TaNb3C3 (R3m)

The starting structure is that of Nb4C3 (R3m), with 1/4 of the Nb replaced by Ta in one ordered arrangement.

Method
The geometry is from PBE (420 eV cutoff) under symmetry constraints. Values from the machine-learned potential MACE-MPA-0 and r2SCAN follow a separate relaxation.

Computing times, on virtual CPUs of a shared Intel Xeon (Granite Rapids) server
Method | k-points | One run
PBE | 14×14×14 | 4.5 min on 1 CPU
r2SCAN | 14×14×14 | 3.1 min on 1 CPU
MACE-MPA-0 | n/a | under 1 s on 1 CPU
One run is the wall time to compute the 7-atom cell from scratch, at fixed geometry with those k-points, plus any analysis of its bands, orbitals and charges, which differs between methods.

The density of states is a broadened average over interpolated bands, and can be 20% or more from the value at the Fermi level itself. The formation energy's elemental references include diamond-cubic C.

Structure
The crystal is trigonal (R3m). Its primitive cell in JSON:
{"lattice_angstrom": [[-3.1395, 0.0, 0.0], [1.5697, -2.7189, 0.0], [1.5697, 0.9063, 10.2516]], "species": ["C", "C", "C", "Nb", "Nb", "Nb", "Ta"], "fractional": [[0.0061, 0.503, 0.5091], [0.9912, 0.9956, 0.9868], [0.1688, 0.0844, 0.2533], [0.7473, 0.3736, 0.1209], [0.4184, 0.2092, 0.6276], [0.5889, 0.7944, 0.3833], [0.2494, 0.6247, 0.8741]]}

Properties
Property | PBE | MACE-MPA-0 | r2SCAN
Formation energy (eV/atom) | −0.597 | −0.548 | −0.670
Volume per atom (Å³) | 12.50 | 12.53 | 12.44
Bulk modulus (GPa) | n/a | 281 | n/a
Density of states at E_F (states/eV per atom) | 0.35 | n/a | 0.28
Highest phonon at Γ (cm⁻¹) | 667 | 622 | n/a

It has no band gap in PBE.

Stability
At 0 K, PBE finds no imaginary vibration at the zone centre.